Relaxed structures: WMo3

The amount of Fe in WMo3 was varied, by putting it in place of one Mo atom (next to 4 Mo and 4 W) in cells of 32, 16 and 8 atoms. In each cell the atoms and the lattice relaxed.

WMo3 (Fm-3m), relaxed in optPBE-vdW (VASP):
{"group": "Fm-3m", "cell": {"a": 6.35}, "sites": [["Mo", "4b", 0, 0, 0.5], ["Mo", "8c", 0.25, 0.25, 0.25], ["W", "4a", 0, 0, 0]]}

WMo3 (Fm-3m), relaxed in BLYP (our DFT code):
{"group": "Fm-3m", "cell": {"a": 6.412}, "sites": [["Mo", "4b", 0, 0, 0.5], ["Mo", "8c", 0.25, 0.25, 0.25], ["W", "4a", 0, 0, 0]]}

WMo3 (Fm-3m), relaxed in HISS (our DFT code):
{"group": "Fm-3m", "cell": {"a": 6.281}, "sites": [["Mo", "4b", 0, 0, 0.5], ["Mo", "8c", 0.25, 0.25, 0.25], ["W", "4a", 0, 0, 0]]}

Fe substituting for Mo (next to 4 Mo and 4 W) in WMo3 (Fm-3m), 4.17% Fe, spin-polarized, relaxed in r2SCAN (our DFT code):
{"group": "F-43m", "cell": {"a": 12.594}, "sites": [["Fe", "4a", 0, 0, 0], ["Mo", "4b", 0, 0, 0.5], ["Mo", "4c", 0.25, 0.25, 0.25], ["Mo", "4d", 0.25, 0.25, 0.75], ["Mo", "16e", 0.1249, 0.1249, 0.3751], ["Mo", "16e", 0.125, 0.125, 0.875], ["Mo", "24f", 0, 0, 0.2481], ["Mo", "24g", 0.0001, 0.25, 0.25], ["W", "16e", 0.1249, 0.1249, 0.6249], ["W", "16e", 0.125, 0.125, 0.125]]}

Fe substituting for Mo (next to 4 Mo and 4 W) in WMo3 (Fm-3m), 4.17% Fe, spin-polarized, relaxed in PBEsol (VASP):
{"group": "F-43m", "cell": {"a": 12.515}, "sites": [["Fe", "4a", 0, 0, 0], ["Mo", "4b", 0, 0, 0.5], ["Mo", "4c", 0.25, 0.25, 0.25], ["Mo", "4d", 0.25, 0.25, 0.75], ["Mo", "16e", 0.1247, 0.1247, 0.8753], ["Mo", "16e", 0.125, 0.125, 0.375], ["Mo", "24f", 0, 0, 0.2479], ["Mo", "24g", 0.0002, 0.25, 0.25], ["W", "16e", 0.1246, 0.1246, 0.1246], ["W", "16e", 0.1249, 0.1249, 0.6249]]}

Fe substituting for Mo (next to 4 Mo and 4 W) in WMo3 (Fm-3m), 4.17% Fe, spin-polarized, relaxed in optPBE-vdW (VASP):
{"group": "F-43m", "cell": {"a": 12.665}, "sites": [["Fe", "4a", 0, 0, 0], ["Mo", "4b", 0, 0, 0.5], ["Mo", "4c", 0.25, 0.25, 0.25], ["Mo", "4d", 0.25, 0.25, 0.75], ["Mo", "16e", 0.1247, 0.1247, 0.8753], ["Mo", "16e", 0.1249, 0.1249, 0.3751], ["Mo", "24f", 0, 0, 0.2479], ["Mo", "24g", 0.0002, 0.25, 0.25], ["W", "16e", 0.1247, 0.1247, 0.1247], ["W", "16e", 0.1249, 0.1249, 0.6249]]}

Fe substituting for Mo (next to 4 Mo and 4 W) in WMo3 (Fm-3m), 4.17% Fe, spin-polarized, relaxed in BLYP (our DFT code):
{"group": "F-43m", "cell": {"a": 12.79}, "sites": [["Fe", "4a", 0, 0, 0], ["Mo", "4b", 0, 0, 0.5], ["Mo", "4c", 0.25, 0.25, 0.25], ["Mo", "4d", 0.25, 0.25, 0.75], ["Mo", "16e", 0.1249, 0.1249, 0.8751], ["Mo", "16e", 0.1249, 0.1249, 0.3751], ["Mo", "24f", 0, 0, 0.2477], ["Mo", "24g", 0.0002, 0.25, 0.25], ["W", "16e", 0.1248, 0.1248, 0.1248], ["W", "16e", 0.125, 0.125, 0.625]]}

Fe substituting for Mo (next to 4 Mo and 4 W) in WMo3 (Fm-3m), 8.33% Fe, spin-polarized, relaxed in r2SCAN (our DFT code):
{"group": "P-43m", "cell": {"a": 6.289}, "sites": [["Fe", "1a", 0, 0, 0], ["Mo", "1b", 0.5, 0.5, 0.5], ["Mo", "3c", 0, 0.5, 0.5], ["Mo", "3d", 0, 0, 0.5], ["Mo", "4e", 0.2498, 0.2498, 0.2498], ["W", "4e", 0.2497, 0.2497, 0.7503]]}

Fe substituting for Mo (next to 4 Mo and 4 W) in WMo3 (Fm-3m), 8.33% Fe, spin-polarized, relaxed in PBEsol (VASP):
{"group": "P-43m", "cell": {"a": 6.246}, "sites": [["Fe", "1a", 0, 0, 0], ["Mo", "1b", 0.5, 0.5, 0.5], ["Mo", "3c", 0, 0.5, 0.5], ["Mo", "3d", 0, 0, 0.5], ["Mo", "4e", 0.2496, 0.2496, 0.2496], ["W", "4e", 0.2491, 0.2491, 0.7509]]}

Fe substituting for Mo (next to 4 Mo and 4 W) in WMo3 (Fm-3m), 8.33% Fe, spin-polarized, relaxed in optPBE-vdW (VASP):
{"group": "P-43m", "cell": {"a": 6.322}, "sites": [["Fe", "1a", 0, 0, 0], ["Mo", "1b", 0.5, 0.5, 0.5], ["Mo", "3c", 0, 0.5, 0.5], ["Mo", "3d", 0, 0, 0.5], ["Mo", "4e", 0.2495, 0.2495, 0.2495], ["W", "4e", 0.2491, 0.2491, 0.7509]]}

Fe substituting for Mo (next to 4 Mo and 4 W) in WMo3 (Fm-3m), 8.33% Fe, spin-polarized, relaxed in BLYP (our DFT code):
{"group": "P-43m", "cell": {"a": 6.385}, "sites": [["Fe", "1a", 0, 0, 0], ["Mo", "1b", 0.5, 0.5, 0.5], ["Mo", "3c", 0, 0.5, 0.5], ["Mo", "3d", 0, 0, 0.5], ["Mo", "4e", 0.2495, 0.2495, 0.2495], ["W", "4e", 0.2492, 0.2492, 0.7508]]}

Fe substituting for Mo (next to 4 Mo and 4 W) in WMo3 (Fm-3m), 16.7% Fe, spin-polarized, relaxed in r2SCAN (our DFT code):
8
Lattice="0 -3.1315 -3.1315 0 -3.1315 3.1315 -6.2445 0 0" pbc="T T T"
Fe -4.683 -1.566 -1.566
Mo -1.561 -1.566 -1.566
Mo -6.24 -3.131 0
W -3.129 -3.131 0
W -6.238 0 0
Mo -3.126 0 0
Mo -4.683 -1.566 1.566
Mo -1.561 -1.566 1.566

Fe substituting for Mo (next to 4 Mo and 4 W) in WMo3 (Fm-3m), 16.7% Fe, spin-polarized, relaxed in PBEsol (VASP):
8
Lattice="0 -3.1096 -3.1096 0 -3.1096 3.1096 -6.1814 0 0" pbc="T T T"
Fe -4.636 -1.555 -1.555
Mo -1.545 -1.555 -1.555
Mo -6.175 -3.11 0
W -3.107 -3.11 0
W -6.165 0 0
Mo -3.097 0 0
Mo -4.636 -1.555 1.555
Mo -1.545 -1.555 1.555

Fe substituting for Mo (next to 4 Mo and 4 W) in WMo3 (Fm-3m), 16.7% Fe, spin-polarized, relaxed in optPBE-vdW (VASP):
8
Lattice="0 -3.1486 -3.1486 0 -3.1486 3.1486 -6.2581 0 0" pbc="T T T"
Fe -4.694 -1.574 -1.574
Mo -1.565 -1.574 -1.574
Mo -6.252 -3.149 0
W -3.144 -3.149 0
W -6.243 0 0
Mo -3.135 0 0
Mo -4.694 -1.574 1.574
Mo -1.565 -1.574 1.574

Fe substituting for Mo (next to 4 Mo and 4 W) in WMo3 (Fm-3m), 16.7% Fe, spin-polarized, relaxed in BLYP (our DFT code):
8
Lattice="0 -3.1801 -3.1801 0 -3.1801 3.1801 -6.3263 0 0" pbc="T T T"
Fe -4.745 -1.59 -1.59
Mo -1.582 -1.59 -1.59
Mo -6.322 -3.18 0
W -3.176 -3.18 0
W -6.313 0 0
Mo -3.168 0 0
Mo -4.745 -1.59 1.59
Mo -1.582 -1.59 1.59
